Computed properties of Os2Fe4GaSn (Amm2)

The starting structure is that of Fe3Ga (P6_3/mmc), with 1/2 of the Ga replaced by Sn and 1/3 of the Fe replaced by Os in one ordered arrangement.

Method
Structure relaxed by PBEsol in the program GPAW. Also run on that structure: LAK (VASP). Relaxed separately: the machine-learned potential MACE-MPA-0.

Computing times, on virtual CPUs of a shared Intel Xeon server
Method | k-points | One run
PBEsol (GPAW) | 8×8×8 | 2.5 min on 8 CPUs
LAK (VASP) | 8×8×8 | not given
MACE-MPA-0 | n/a | under 1 s on 1 CPU
One run is the wall time to compute the 8-atom cell from scratch, at fixed geometry with those k-points, plus any analysis of its bands, orbitals and charges, which differs between methods.

The density of states is a broadened average over interpolated bands, and can be 20% or more from the value at the Fermi level itself. Bulk Os2Fe4GaSn was computed with parallel spins. At its relaxed geometry under PBEsol, one antiparallel start ends about 65 meV per magnetic atom higher, and no other order was tried. The k-mesh alone can make changes of about 3% in the density of states, so its trend here is hardly resolved.

Structure
The crystal is orthorhombic (Amm2). Its primitive cell in fractional coordinates:
a, b, c = 4.276, 5.377, 5.377 Å; α, β, γ = 59.64°, 90°, 90°
Fe 0 0.8529 0.3039
Fe 0 0.3039 0.8529
Fe 0.5 0.1512 0.6865
Fe 0.5 0.6865 0.1512
Ga 0 0.3398 0.3398
Sn 0.5 0.6575 0.6575
Os 0 0.8357 0.8357
Os 0.5 0.1725 0.1725

Properties
Property | Method and value
Formation energy (eV/atom) | PBEsol gives 0.144, MACE-MPA-0 gives 0.160
Spin moment per atom (μB) | PBEsol gives 1.20, LAK gives 1.61
Volume per atom (Å³) | PBEsol gives 13.34, MACE-MPA-0 gives 13.76
Density of states at E_F (states/eV per atom) | PBEsol gives 0.95, LAK gives 0.42

It has no band gap in PBEsol, and the states at the Fermi level are mainly Fe d and Os d.

Stability
At 0 K, MACE-MPA-0 finds it unstable against strain. In PBEsol it is unstable against its elements.